Relaxed structures: MgTe

In MgTe, a fraction x of the Te atoms was replaced by S. Every composition used one cell of 8 atoms with 4 of these sites, and the atoms and the lattice relaxed.

MgTe (Cmc21), relaxed in AM05 (VASP):
{"group": "Cmc2_1", "cell": {"a": 4.583, "b": 7.933, "c": 7.441}, "sites": [["Mg", "4a", 0, 0.3333, 0.5035], ["Te", "4a", 0, 0.3332, 0.1265]]}

MgTe (Cmc21), relaxed in revTPSS (VASP):
{"group": "Cmc2_1", "cell": {"a": 4.594, "b": 7.954, "c": 7.455}, "sites": [["Mg", "4a", 0, 0.1667, 0.0036], ["Te", "4a", 0, 0.1667, 0.6264]]}

MgTe (Cmc21), relaxed in SCAN+rVV10 (VASP):
{"group": "Cmc2_1", "cell": {"a": 4.555, "b": 7.885, "c": 7.43}, "sites": [["Mg", "4a", 0, 0.1665, 0.0028], ["Te", "4a", 0, 0.1669, 0.6272]]}

Mg4Te3S (Cm), relaxed in SCAN+rVV10 (VASP):
{"group": "Cm", "cell": {"a": 16.245, "b": 4.422, "c": 7.623, "beta": 117.98}, "sites": [["Mg", "2a", 0.015, 0, 0.6732], ["Mg", "2a", 0.2323, 0.5, 0.0445], ["Mg", "2a", 0.2482, 0, 0.6088], ["Mg", "2a", 0.4979, 0, 0.1676], ["S", "2a", 0.1878, 0, 0.8542], ["Te", "2a", 0.189, 0.5, 0.3619], ["Te", "2a", 0.4268, 0.5, 0.2603], ["Te", "2a", 0.443, 0, 0.7695]]}

Mg2TeS (Cm), relaxed in AM05 (VASP):
{"group": "Cm", "cell": {"a": 15.692, "b": 4.322, "c": 7.411, "beta": 118.13}, "sites": [["Mg", "2a", 0.0145, 0, 0.6453], ["Mg", "2a", 0.2476, 0.5, 0.0678], ["Mg", "2a", 0.2495, 0, 0.6058], ["Mg", "2a", 0.479, 0, 0.1702], ["S", "2a", 0.1953, 0, 0.8666], ["S", "2a", 0.4287, 0.5, 0.2617], ["Te", "2a", 0.1784, 0.5, 0.3536], ["Te", "2a", 0.447, 0, 0.7689]]}

Mg2TeS (Cm), relaxed in revTPSS (VASP):
{"group": "Cm", "cell": {"a": 15.682, "b": 4.343, "c": 7.405, "beta": 117.81}, "sites": [["Mg", "2a", 0.0157, 0, 0.643], ["Mg", "2a", 0.2466, 0.5, 0.0688], ["Mg", "2a", 0.2507, 0, 0.6074], ["Mg", "2a", 0.4776, 0, 0.1681], ["S", "2a", 0.1961, 0, 0.8689], ["S", "2a", 0.4277, 0.5, 0.2593], ["Te", "2a", 0.1775, 0.5, 0.3571], ["Te", "2a", 0.4481, 0, 0.7673]]}

Mg2TeS (Cm), relaxed in SCAN+rVV10 (VASP):
{"group": "Cm", "cell": {"a": 15.657, "b": 4.295, "c": 7.356, "beta": 117.95}, "sites": [["Mg", "2a", 0.0147, 0, 0.6453], ["Mg", "2a", 0.2487, 0.5, 0.0693], ["Mg", "2a", 0.2491, 0, 0.6066], ["Mg", "2a", 0.4798, 0, 0.1699], ["S", "2a", 0.1947, 0, 0.8675], ["S", "2a", 0.429, 0.5, 0.2612], ["Te", "2a", 0.1783, 0.5, 0.3538], ["Te", "2a", 0.4456, 0, 0.7665]]}

Mg4TeS3 (Cm), relaxed in SCAN+rVV10 (VASP):
{"group": "Cm", "cell": {"a": 15.108, "b": 4.15, "c": 7.142, "beta": 117.78}, "sites": [["Mg", "2a", 0.014, 0, 0.3711], ["Mg", "2a", 0.2313, 0, 0.9009], ["Mg", "2a", 0.2487, 0.5, 0.4086], ["Mg", "2a", 0.4976, 0, 0.8097], ["S", "2a", 0.1808, 0.5, 0.0127], ["S", "2a", 0.1958, 0, 0.5259], ["S", "2a", 0.4371, 0.5, 0.6038], ["Te", "2a", 0.4347, 0, 0.1073]]}

MgS (P63mc), relaxed in revTPSS (VASP):
{"group": "P6_3mc", "cell": {"a": 4.048, "c": 6.458}, "sites": [["Mg", "2b", "1/3", "2/3", 0.0059], ["S", "2b", "1/3", "2/3", 0.6241]]}
